Computed properties of Cu2MnTiS4 (I-42m)

Cu2MnTiS4 was modelled from Cu2MnSnS4 (I-42m) by replacing Sn by Ti.

How was it computed?
The geometry is from PBEsol (VASP, 500 eV cutoff) under symmetry constraints. Values from the machine-learned potential MACE-MPA-0 follow a separate relaxation.

Computing times, on virtual CPUs of a shared server
Method | k-points | One run
PBEsol (VASP) | 9×9×9 | 2.9 min on 8 CPUs
MACE-MPA-0 | n/a | under 1 s on 1 CPU
One run is the wall time to compute the 8-atom cell from scratch, at fixed geometry with those k-points, plus any analysis of its bands, orbitals and charges, which differs between methods.

The formation energy's elemental references include antiferromagnetic fcc Mn and the S8 molecule. Bulk Cu2MnTiS4 was computed with parallel spins. At its relaxed geometry under PBEsol, one antiparallel start ends about 25 meV per magnetic atom lower, so the moment, gap and stability given are not the ground state's.

Where are the atoms?
{"space_group": "I-42m (No. 121)", "abc_angstrom": [5.321, 5.321, 10.466], "angles": [90, 90, 90], "sites": [["S", "8i", 0.2456, 0.2456, 0.3711], ["Mn", "2a", 0, 0, 0], ["Cu", "4d", 0, 0.5, 0.25], ["Ti", "2b", 0, 0, 0.5]]}

Ti has 4 S at 2.29 Å; Mn has 4 S at 2.34 Å; Cu has 4 S at 2.27 Å.

What does the calculation predict?
Property | PBEsol | MACE-MPA-0
Band gap (eV) | 0.47 | n/a
Formation energy (eV/atom) | −0.703 | −0.723
Spin moment per atom (μB) | 0.63 | n/a
Volume per atom (Å³) | 18.52 | 19.58
Bulk modulus (GPa) | n/a | 69

In PBEsol the valence edge is mainly S p, Cu d and Mn d; the conduction edge is mainly Ti d.

What is known of its stability?
At 0 K, MACE-MPA-0 finds no imaginary vibration in a supercell of 64 atoms.